Relaxed structures: Ca2Ni4AlSi3

In Ca2Ni4AlSi3, one Si atom in 9 (4-fold site) was replaced by Ge, Sb or Pb. All runs used one cell of 30 atoms, in which the atoms and the lattice relaxed.

Ca2Ni4AlSi3 (C222), relaxed in r2SCAN:
{"group": "C222", "cell": {"a": 5.577, "b": 5.601, "c": 9.767}, "sites": [["Al", "2c", 0, 0.5, 0.5], ["Ca", "4k", 0.25, 0.25, 0.2462], ["Ni", "2a", 0, 0, 0], ["Ni", "2b", 0, 0.5, 0], ["Ni", "4k", 0.25, 0.25, 0.6374], ["Si", "2d", 0, 0, 0.5], ["Si", "4k", 0.25, 0.25, 0.8769]]}

Ca2Ni4AlSi3 (C222), relaxed in PBEsol:
{"group": "C222", "cell": {"a": 5.548, "b": 5.571, "c": 9.723}, "sites": [["Al", "2c", 0, 0.5, 0.5], ["Ca", "4k", 0.25, 0.25, 0.246], ["Ni", "2a", 0, 0, 0], ["Ni", "2b", 0, 0.5, 0], ["Ni", "4k", 0.25, 0.25, 0.6377], ["Si", "2d", 0, 0, 0.5], ["Si", "4k", 0.25, 0.25, 0.876]]}

Ca2Ni4AlSi3 (C222), relaxed in r2SCAN+SOC:
{"group": "C222", "cell": {"a": 5.579, "b": 5.601, "c": 9.766}, "sites": [["Al", "2c", 0, 0.5, 0.5], ["Ca", "4k", 0.25, 0.25, 0.2462], ["Ni", "2a", 0, 0, 0], ["Ni", "2b", 0, 0.5, 0], ["Ni", "4k", 0.25, 0.25, 0.6373], ["Si", "2d", 0, 0, 0.5], ["Si", "4k", 0.25, 0.25, 0.8769]]}

Ca2Ni4AlSi3 (C222), relaxed in HSE06:
{"group": "C222", "cell": {"a": 5.598, "b": 5.639, "c": 9.689}, "sites": [["Al", "2c", 0, 0.5, 0.5], ["Ca", "4k", 0.25, 0.25, 0.2459], ["Ni", "2a", 0, 0, 0], ["Ni", "2b", 0, 0.5, 0], ["Ni", "4k", 0.25, 0.25, 0.6384], ["Si", "2d", 0, 0, 0.5], ["Si", "4k", 0.25, 0.25, 0.8801]]}

Ca2Ni4AlSi3 (C222), relaxed in HISS (doubtful: it relaxed to a cell whose proportions differ from the given one's by over 8%):
{"group": "C222", "cell": {"a": 5.719, "b": 5.774, "c": 9.193}, "sites": [["Al", "2c", 0, 0.5, 0.5], ["Ca", "4k", 0.25, 0.25, 0.7551], ["Ni", "2a", 0, 0, 0], ["Ni", "2b", 0, 0.5, 0], ["Ni", "4k", 0.25, 0.25, 0.3632], ["Si", "2d", 0, 0, 0.5], ["Si", "4k", 0.25, 0.25, 0.1128]]}

Ge substituting for Si (4-fold site) in Ca2Ni4AlSi3 (C222), 1 in 9, relaxed in r2SCAN:
{"group": "C222", "cell": {"a": 5.591, "b": 16.848, "c": 9.775}, "sites": [["Al", "2c", 0, 0.5, 0.5], ["Al", "4h", 0, 0.1681, 0.5], ["Ca", "4k", 0.25, 0.25, 0.7552], ["Ca", "8l", 0.2488, "1/12", 0.2458], ["Ge", "2d", 0, 0, 0.5], ["Ni", "2a", 0, 0, 0], ["Ni", "2b", 0, 0.5, 0], ["Ni", "4g", 0, 0.1664, 0], ["Ni", "4g", 0, 0.3337, 0], ["Ni", "4k", 0.25, 0.25, 0.361], ["Ni", "8l", 0.2437, 0.4142, 0.6392], ["Si", "4h", 0, 0.3326, 0.5], ["Si", "4k", 0.25, 0.25, 0.1216], ["Si", "8l", 0.2496, 0.4168, 0.8773]]}

Ge substituting for Si (4-fold site) in Ca2Ni4AlSi3 (C222), 1 in 9, relaxed in PBEsol:
{"group": "C222", "cell": {"a": 5.561, "b": 16.754, "c": 9.734}, "sites": [["Al", "2c", 0, 0.5, 0.5], ["Al", "4h", 0, 0.1679, 0.5], ["Ca", "4k", 0.25, 0.25, 0.7554], ["Ca", "8l", 0.2488, 0.0833, 0.2455], ["Ge", "2d", 0, 0, 0.5], ["Ni", "2a", 0, 0, 0], ["Ni", "2b", 0, 0.5, 0], ["Ni", "4g", 0, 0.1664, 0], ["Ni", "4g", 0, 0.3336, 0], ["Ni", "4k", 0.25, 0.25, 0.3608], ["Ni", "8l", 0.2438, 0.4143, 0.6395], ["Si", "4h", 0, 0.3326, 0.5], ["Si", "4k", 0.25, 0.25, 0.1225], ["Si", "8l", 0.2496, 0.4168, 0.8765]]}

Ge substituting for Si (4-fold site) in Ca2Ni4AlSi3 (C222), 1 in 9, relaxed in r2SCAN+SOC:
{"group": "C222", "cell": {"a": 5.593, "b": 16.85, "c": 9.772}, "sites": [["Al", "2c", 0, 0.5, 0.5], ["Al", "4h", 0, 0.1681, 0.5], ["Ca", "4k", 0.25, 0.25, 0.7553], ["Ca", "8l", 0.2488, 0.0833, 0.2457], ["Ge", "2d", 0, 0, 0.5], ["Ni", "2a", 0, 0, 0], ["Ni", "2b", 0, 0.5, 0], ["Ni", "4g", 0, 0.1664, 0], ["Ni", "4g", 0, 0.3337, 0], ["Ni", "4k", 0.25, 0.25, 0.361], ["Ni", "8l", 0.2437, 0.4142, 0.6392], ["Si", "4h", 0, 0.3326, 0.5], ["Si", "4k", 0.25, 0.25, 0.1215], ["Si", "8l", 0.2496, 0.4168, 0.8774]]}

Ge substituting for Si (4-fold site) in Ca2Ni4AlSi3 (C222), 1 in 9, relaxed in HSE06:
{"group": "C222", "cell": {"a": 5.634, "b": 16.96, "c": 9.668}, "sites": [["Al", "2c", 0, 0.5, 0.5], ["Al", "4h", 0, 0.1684, 0.5], ["Ca", "4k", 0.25, 0.25, 0.7559], ["Ca", "8l", 0.2487, 0.0834, 0.2453], ["Ge", "2d", 0, 0, 0.5], ["Ni", "2a", 0, 0, 0], ["Ni", "2b", 0, 0.5, 0], ["Ni", "4g", 0, 0.1662, 0], ["Ni", "4g", 0, 0.3339, 0], ["Ni", "4k", 0.25, 0.25, 0.3592], ["Ni", "8l", 0.2437, 0.4141, 0.6404], ["Si", "4h", 0, 0.3325, 0.5], ["Si", "4k", 0.25, 0.25, 0.1168], ["Si", "8l", 0.2497, 0.4169, 0.8813]]}

Ge substituting for Si (4-fold site) in Ca2Ni4AlSi3 (C222), 1 in 9, relaxed in HISS (doubtful: it relaxed to a cell whose proportions differ from the given one's by over 8%):
{"group": "C222", "cell": {"a": 5.777, "b": 17.159, "c": 9.242}, "sites": [["Al", "2c", 0, 0.5, 0.5], ["Al", "4h", 0, 0.1691, 0.5], ["Ca", "4k", 0.25, 0.25, 0.7569], ["Ca", "8l", 0.2492, 0.0836, 0.2449], ["Ge", "2d", 0, 0, 0.5], ["Ni", "2a", 0, 0, 0], ["Ni", "2b", 0, 0.5, 0], ["Ni", "4g", 0, 0.1656, 0], ["Ni", "4g", 0, 0.3345, 0], ["Ni", "4k", 0.25, 0.25, 0.3586], ["Ni", "8l", 0.2445, 0.4141, 0.6385], ["Si", "4h", 0, 0.3319, 0.5], ["Si", "4k", 0.25, 0.25, 0.1095], ["Si", "8l", 0.25, 0.4171, 0.8871]]}

Sb substituting for Si (4-fold site) in Ca2Ni4AlSi3 (C222), 1 in 9, relaxed in r2SCAN:
{"group": "C222", "cell": {"a": 5.646, "b": 16.982, "c": 9.772}, "sites": [["Al", "2c", 0, 0.5, 0.5], ["Al", "4h", 0, 0.1719, 0.5], ["Ca", "4k", 0.25, 0.25, 0.758], ["Ca", "8l", 0.2496, 0.4155, 0.2417], ["Ni", "2a", 0, 0, 0], ["Ni", "2b", 0, 0.5, 0], ["Ni", "4g", 0, 0.1663, 0], ["Ni", "4g", 0, 0.3338, 0], ["Ni", "4k", 0.25, 0.25, 0.3581], ["Ni", "8l", 0.236, 0.4108, 0.6417], ["Sb", "2d", 0, 0, 0.5], ["Si", "4h", 0, 0.3317, 0.5], ["Si", "4k", 0.25, 0.25, 0.1187], ["Si", "8l", 0.2497, 0.4169, 0.8793]]}

Sb substituting for Si (4-fold site) in Ca2Ni4AlSi3 (C222), 1 in 9, relaxed in PBEsol:
{"group": "C222", "cell": {"a": 5.614, "b": 16.894, "c": 9.73}, "sites": [["Al", "2c", 0, 0.5, 0.5], ["Al", "4h", 0, 0.1715, 0.5], ["Ca", "4k", 0.25, 0.25, 0.7582], ["Ca", "8l", 0.2496, 0.4155, 0.2415], ["Ni", "2a", 0, 0, 0], ["Ni", "2b", 0, 0.5, 0], ["Ni", "4g", 0, 0.1663, 0], ["Ni", "4g", 0, 0.3338, 0], ["Ni", "4k", 0.25, 0.25, 0.358], ["Ni", "8l", 0.2359, 0.4108, 0.642], ["Sb", "2d", 0, 0, 0.5], ["Si", "4h", 0, 0.3316, 0.5], ["Si", "4k", 0.25, 0.25, 0.1197], ["Si", "8l", 0.2498, 0.4169, 0.8785]]}

Sb substituting for Si (4-fold site) in Ca2Ni4AlSi3 (C222), 1 in 9, relaxed in r2SCAN+SOC:
{"group": "C222", "cell": {"a": 5.649, "b": 16.984, "c": 9.768}, "sites": [["Al", "2c", 0, 0.5, 0.5], ["Al", "4h", 0, 0.1719, 0.5], ["Ca", "4k", 0.25, 0.25, 0.7581], ["Ca", "8l", 0.2495, 0.4155, 0.2417], ["Ni", "2a", 0, 0, 0], ["Ni", "2b", 0, 0.5, 0], ["Ni", "4g", 0, 0.1663, 0], ["Ni", "4g", 0, 0.3338, 0], ["Ni", "4k", 0.25, 0.25, 0.3581], ["Ni", "8l", 0.236, 0.4108, 0.6417], ["Sb", "2d", 0, 0, 0.5], ["Si", "4h", 0, 0.3317, 0.5], ["Si", "4k", 0.25, 0.25, 0.1187], ["Si", "8l", 0.2498, 0.4169, 0.8793]]}

Sb substituting for Si (4-fold site) in Ca2Ni4AlSi3 (C222), 1 in 9, relaxed in HSE06 (doubtful: the cells may differ in a second way, such as a distortion that only some of them made, so their differences needn't come from the stated change):
{"group": "C222", "cell": {"a": 5.811, "b": 17.241, "c": 9.393}, "sites": [["Al", "2c", 0, 0.5, 0.5], ["Al", "4h", 0, 0.1728, 0.5], ["Ca", "4k", 0.25, 0.25, 0.7593], ["Ca", "8l", 0.2479, 0.415, 0.2413], ["Ni", "2a", 0, 0, 0], ["Ni", "2b", 0, 0.5, 0], ["Ni", "4g", 0, 0.1657, 0], ["Ni", "4g", 0, 0.3349, 0], ["Ni", "4k", 0.25, 0.25, 0.3556], ["Ni", "8l", 0.2367, 0.4106, 0.6399], ["Sb", "2d", 0, 0, 0.5], ["Si", "4h", 0, 0.3306, 0.5], ["Si", "4k", 0.25, 0.25, 0.1093], ["Si", "8l", 0.2489, 0.0826, 0.8862]]}

Sb substituting for Si (4-fold site) in Ca2Ni4AlSi3 (C222), 1 in 9, relaxed in HISS (doubtful: it relaxed to a cell whose proportions differ from the given one's by over 8%):
{"group": "C222", "cell": {"a": 5.804, "b": 17.257, "c": 9.299}, "sites": [["Al", "2c", 0, 0.5, 0.5], ["Al", "4h", 0, 0.1727, 0.5], ["Ca", "4k", 0.25, 0.25, 0.7585], ["Ca", "8l", 0.2476, 0.4149, 0.2417], ["Ni", "2a", 0, 0, 0], ["Ni", "2b", 0, 0.5, 0], ["Ni", "4g", 0, 0.1661, 0], ["Ni", "4g", 0, 0.3344, 0], ["Ni", "4k", 0.25, 0.25, 0.3555], ["Ni", "8l", 0.2374, 0.4111, 0.6413], ["Sb", "2d", 0, 0, 0.5], ["Si", "4h", 0, 0.3309, 0.5], ["Si", "4k", 0.25, 0.25, 0.108], ["Si", "8l", 0.2489, 0.0828, 0.8891]]}

Pb substituting for Si (4-fold site) in Ca2Ni4AlSi3 (C222), 1 in 9, relaxed in r2SCAN:
{"group": "C222", "cell": {"a": 5.665, "b": 17.034, "c": 9.793}, "sites": [["Al", "2c", 0, 0.5, 0.5], ["Al", "4h", 0, 0.1723, 0.5], ["Ca", "4k", 0.25, 0.25, 0.76], ["Ca", "8l", 0.2491, 0.0845, 0.2403], ["Ni", "2a", 0, 0, 0], ["Ni", "2b", 0, 0.5, 0], ["Ni", "4g", 0, 0.1662, 0], ["Ni", "4g", 0, 0.3343, 0], ["Ni", "4k", 0.25, 0.25, 0.3571], ["Ni", "8l", 0.2282, 0.4079, 0.6447], ["Pb", "2d", 0, 0, 0.5], ["Si", "4h", 0, 0.3304, 0.5], ["Si", "4k", 0.25, 0.25, 0.1168], ["Si", "8l", 0.2498, 0.4171, 0.8803]]}

Pb substituting for Si (4-fold site) in Ca2Ni4AlSi3 (C222), 1 in 9, relaxed in PBEsol:
{"group": "C222", "cell": {"a": 5.63, "b": 16.939, "c": 9.758}, "sites": [["Al", "2c", 0, 0.5, 0.5], ["Al", "4h", 0, 0.1718, 0.5], ["Ca", "4k", 0.25, 0.25, 0.7602], ["Ca", "8l", 0.2491, 0.0845, 0.24], ["Ni", "2a", 0, 0, 0], ["Ni", "2b", 0, 0.5, 0], ["Ni", "4g", 0, 0.1662, 0], ["Ni", "4g", 0, 0.3342, 0], ["Ni", "4k", 0.25, 0.25, 0.3569], ["Ni", "8l", 0.2278, 0.4079, 0.6449], ["Pb", "2d", 0, 0, 0.5], ["Si", "4h", 0, 0.3303, 0.5], ["Si", "4k", 0.25, 0.25, 0.1179], ["Si", "8l", 0.25, 0.4171, 0.8795]]}

Pb substituting for Si (4-fold site) in Ca2Ni4AlSi3 (C222), 1 in 9, relaxed in r2SCAN+SOC:
{"group": "C222", "cell": {"a": 5.665, "b": 17.034, "c": 9.788}, "sites": [["Al", "2c", 0, 0.5, 0.5], ["Al", "4h", 0, 0.1723, 0.5], ["Ca", "4k", 0.25, 0.25, 0.76], ["Ca", "8l", 0.2491, 0.0845, 0.2405], ["Ni", "2a", 0, 0, 0], ["Ni", "2b", 0, 0.5, 0], ["Ni", "4g", 0, 0.1661, 0], ["Ni", "4g", 0, 0.3343, 0], ["Ni", "4k", 0.25, 0.25, 0.357], ["Ni", "8l", 0.2283, 0.408, 0.6445], ["Pb", "2d", 0, 0, 0.5], ["Si", "4h", 0, 0.3305, 0.5], ["Si", "4k", 0.25, 0.25, 0.1168], ["Si", "8l", 0.2498, 0.4171, 0.8803]]}

Pb substituting for Si (4-fold site) in Ca2Ni4AlSi3 (C222), 1 in 9, relaxed in HSE06 (doubtful: the cells may differ in a second way, such as a distortion that only some of them made, so their differences needn't come from the stated change):
{"group": "C222", "cell": {"a": 5.796, "b": 17.326, "c": 9.451}, "sites": [["Al", "2c", 0, 0.5, 0.5], ["Al", "4h", 0, 0.1738, 0.5], ["Ca", "4k", 0.25, 0.25, 0.7625], ["Ca", "8l", 0.2493, 0.4144, 0.2399], ["Ni", "2a", 0, 0, 0], ["Ni", "2b", 0, 0.5, 0], ["Ni", "4g", 0, 0.1636, 0], ["Ni", "4g", 0, 0.3375, 0], ["Ni", "4k", 0.25, 0.25, 0.3515], ["Ni", "8l", 0.2284, 0.407, 0.6416], ["Pb", "2d", 0, 0, 0.5], ["Si", "4h", 0, 0.3283, 0.5], ["Si", "4k", 0.25, 0.25, 0.1041], ["Si", "8l", 0.2485, 0.0814, 0.8849]]}

Pb substituting for Si (4-fold site) in Ca2Ni4AlSi3 (C222), 1 in 9, relaxed in HISS (doubtful: this method may have relaxed the cell to another structure than the given one):
{"group": "C222", "cell": {"a": 5.792, "b": 17.333, "c": 9.357}, "sites": [["Al", "2c", 0, 0.5, 0.5], ["Al", "4h", 0, 0.1742, 0.5], ["Ca", "4k", 0.25, 0.25, 0.762], ["Ca", "8l", 0.2487, 0.4141, 0.2405], ["Ni", "2a", 0, 0, 0], ["Ni", "2b", 0, 0.5, 0], ["Ni", "4g", 0, 0.1631, 0], ["Ni", "4g", 0, 0.3378, 0], ["Ni", "4k", 0.25, 0.25, 0.3501], ["Ni", "8l", 0.2293, 0.4073, 0.6425], ["Pb", "2d", 0, 0, 0.5], ["Si", "4h", 0, 0.3283, 0.5], ["Si", "4k", 0.25, 0.25, 0.1015], ["Si", "8l", 0.2487, 0.0815, 0.8871]]}
